CdCTe2 (R3m)

CdCTe2 was modelled from HgCS2 (R3m; itself made from GaSe by substitution) by replacing S by Te, then replacing Hg by Cd.

How was it computed?
We optimised the atoms and lattice with plane-wave rev-vdW-DF2 in VASP, keeping the symmetry.

Computing times, on virtual CPUs of a shared server
Method | k-points | One run
rev-vdW-DF2 (VASP) | 12×12×12 | 3.6 min on 1 CPU
One run is the wall time to compute the 4-atom cell from scratch, at fixed geometry with those k-points, plus any analysis of its bands, orbitals and charges, which differs between methods.

A machine-learned potential finds that this structure, once disturbed, distorts and gains at least 96 meV per atom. The density of states is a broadened average over interpolated bands, and can be 20% or more from the value at the Fermi level itself. The formation energy's elemental references include diamond-cubic C. The Fermi velocity is from interpolated bands, which at times puts it 10 to 20% too low.

What does the calculation predict?
Formation energy (eV/atom): rev-vdW-DF2 gives 0.773
Volume per atom (Å³): rev-vdW-DF2 gives 24.09
Density of states at E_F (states/eV per atom): rev-vdW-DF2 gives 0.48
Mean Fermi velocity (10⁵ m/s): rev-vdW-DF2 gives 4.7

It has no band gap in rev-vdW-DF2, and the states at the Fermi level are mainly Te p.

What is known of its stability?
In rev-vdW-DF2 it is unstable against its elements.

Where are the atoms?
The crystal is trigonal (R3m). Its primitive cell in POSCAR format:
CdCTe2
1.0
-3.6767 0 0
1.8384 -3.1842 0
1.8384 1.0614 8.2298
C Te Cd
1 2 1
Direct
0.111 0.0555 0.1664
0.5193 0.7597 0.279
0.1064 0.5532 0.6596
0.9313 0.9657 0.897